Computed properties of AgInSb (R3m)

The starting structure is that of In (R-3m), with 1/3 of the In replaced by Ag and 1/3 of the In replaced by Sb in one ordered arrangement.

Method
r2SCAN: meta-GGA DFT (VASP), gave the structure
PBEsol: plane-wave DFT (GPAW), relaxed for itself
RPA@r2SCAN: random-phase approximation (VASP), at the r2SCAN geometry
PET-OMAD-S: machine-learned potential, relaxed for itself

Computing times, on virtual CPUs of a shared Intel Xeon server
Method | k-points | One run
r2SCAN (VASP) | 13×13×13 | not given
r2SCAN (GPAW) | 13×13×13 | 8.1 min on 8 CPUs
PBEsol (GPAW) | 13×13×13 | 1.7 min on 8 CPUs
rMGGAC (VASP) | 13×13×13 | not given
r2SCAN+rVV10 (VASP) | 13×13×13 | not given
RPA@r2SCAN (VASP) | n/a | not given
PET-OMAD-S | n/a | under 1 s on 1 CPU
One run is the wall time to compute the 3-atom cell from scratch, at fixed geometry with those k-points, plus any analysis of its bands, orbitals and charges, which differs between methods. The RPA's time for a cell covers about twenty starts of its program, on the primitive cell and several k-meshes, which count as one run.

A machine-learned potential finds that this structure, once disturbed, distorts and gains at least 22 meV per atom. The RPA's numerical error is about 5 meV per atom in a crystal with a clear gap and 15 in one without, or at times three times that, so it doesn't resolve smaller differences. The Fermi velocity is from interpolated bands, which at times puts it 10 to 20% too low. The density of states is a broadened average over interpolated bands, and can be 20% or more from the value at the Fermi level itself.

Structure
The crystal is trigonal (R3m). Its primitive cell in extended XYZ format, in Å:
3
Lattice="1.7393 3.0125 0 -1.7393 3.0125 0 0 -2.0083 6.8457" pbc="T T T"
Ag 0 0 4.613
In 0 4.017 6.685
Sb 0 4.017 2.393

Properties
Property | r2SCAN | PBEsol | RPA@r2SCAN | PET-OMAD-S
Formation energy (eV/atom) | 0.151 | 0.106 | 0.138 | 0.109
Volume per atom (Å³) | 23.91 | 22.70 | n/a | 22.95
Bulk modulus (GPa) | n/a | n/a | n/a | 57
Density of states at E_F (states/eV per atom) | 0.37 | 0.42 | n/a | n/a
Mean Fermi velocity (10⁵ m/s) | 11.0 | 10.4 | n/a | n/a

It has no band gap in r2SCAN.

Stability
At 0 K, PET-OMAD-S finds it unstable, with imaginary vibration in a supercell of 48 atoms (down to 45i cm⁻¹). In r2SCAN it is unstable against its elements.